Crystal record: YAg2Sb (P63/mmc)

This crystal was built from YPd2Sb (P63/mmc) by replacing Pd by Ag.

Structure relaxed by r2SCAN in the program VASP. Relaxed separately: PBEsol (VASP), the machine-learned potential PET-OMat-S and MS0 (VASP).

Computing times, on virtual CPUs of a shared Intel Xeon server
Method | k-points | One run
r2SCAN (VASP) | 10×10×5 | 3.8 min on 4 CPUs
PBEsol (VASP) | 10×10×5 | 3.2 min on 1 CPU
MS0 (VASP) | 10×10×5 | 2.4 min on 16 CPUs
HSE06 (VASP) | 10×10×6 | 1.7 h on 16 CPUs
PET-OMat-S | n/a | under 1 s on 1 CPU
One run is the wall time to compute the 8-atom cell from scratch, at fixed geometry with those k-points, plus any analysis of its bands, orbitals and charges, which differs between methods. HSE06 (VASP) takes its exact exchange from every second k-point along each axis.

A machine-learned potential finds that this structure, once disturbed, distorts and gains at least 25 meV per atom. MS0 is the first meta-GGA “made simple”.

data_YAg2Sb
_symmetry_space_group_name_H-M 'P63/mmc'
_symmetry_Int_Tables_number 194
_cell_length_a 4.692
_cell_length_b 4.692
_cell_length_c 9.428
_cell_angle_alpha 90
_cell_angle_beta 90
_cell_angle_gamma 120
loop_
_atom_site_label
_atom_site_fract_x
_atom_site_fract_y
_atom_site_fract_z
Y1 0.3333 0.6667 0.25
Ag1 0.6667 0.3333 0.1032
Sb1 0 0 0

Formation energy (eV/atom): r2SCAN gives −0.468, PBEsol gives −0.457, PET-OMat-S gives −0.415, MS0 gives −0.544
Volume per atom (Å³): r2SCAN gives 22.47, PBEsol gives 21.64, PET-OMat-S gives 22.94, MS0 gives 22.02

It has no band gap in r2SCAN.

At 0 K, PET-OMat-S finds it unstable against strain.